Relaxed structures: ZrMoO4

A uniaxial stress strained ZrMoO4 along [001]. Positive strain is tensile. Indices refer to the conventional cell of the ordered crystal (P21). The atoms and the rest of the lattice relaxed, so that the only stress is the imposed one.

ZrMoO4 (P21), +1.5% uniaxial strain along [001], relaxed in PBEsol (VASP):
{"group": "P2_1", "cell": {"a": 5.029, "b": 5.033, "c": 5.305, "beta": 101.99}, "sites": [["Mo", "2a", 0.279, 0.0496, 0.9581], ["O", "2a", 0.0485, 0.3214, 0.0909], ["O", "2a", 0.0701, 0.1736, 0.6132], ["O", "2a", 0.4372, 0.755, 0.2287], ["O", "2a", 0.4416, 0.7469, 0.7436], ["Zr", "2a", 0.2805, 0.4535, 0.4515]]}

ZrMoO4 (P21), +3% uniaxial strain along [001], relaxed in PBEsol (VASP):
{"group": "P2_1", "cell": {"a": 5.019, "b": 4.997, "c": 5.384, "beta": 102.32}, "sites": [["Mo", "2a", 0.281, 0.0499, 0.9585], ["O", "2a", 0.047, 0.3172, 0.0956], ["O", "2a", 0.0688, 0.1788, 0.6182], ["O", "2a", 0.4363, 0.7538, 0.2277], ["O", "2a", 0.441, 0.7473, 0.7422], ["Zr", "2a", 0.2794, 0.4531, 0.4508]]}

ZrMoO4 (P21), +4.5% uniaxial strain along [001], relaxed in PBEsol (VASP):
{"group": "P2_1", "cell": {"a": 5.006, "b": 4.96, "c": 5.462, "beta": 102.6}, "sites": [["Mo", "2a", 0.2836, 0.0504, 0.9587], ["O", "2a", 0.0458, 0.3132, 0.1], ["O", "2a", 0.0679, 0.1839, 0.6229], ["O", "2a", 0.4349, 0.7525, 0.2268], ["O", "2a", 0.4401, 0.7473, 0.741], ["Zr", "2a", 0.2778, 0.4527, 0.4495]]}

ZrMoO4 (P21), +4.5% uniaxial strain along [001], other dimensions held, relaxed in PBEsol (VASP):
{"group": "P2_1", "cell": {"a": 5.046, "b": 5.069, "c": 5.462, "beta": 102.17}, "sites": [["Mo", "2a", 0.2796, 0.0496, 0.9581], ["O", "2a", 0.0475, 0.318, 0.0966], ["O", "2a", 0.0703, 0.177, 0.6188], ["O", "2a", 0.4375, 0.7548, 0.2277], ["O", "2a", 0.445, 0.7465, 0.742], ["Zr", "2a", 0.2785, 0.4541, 0.4503]]}
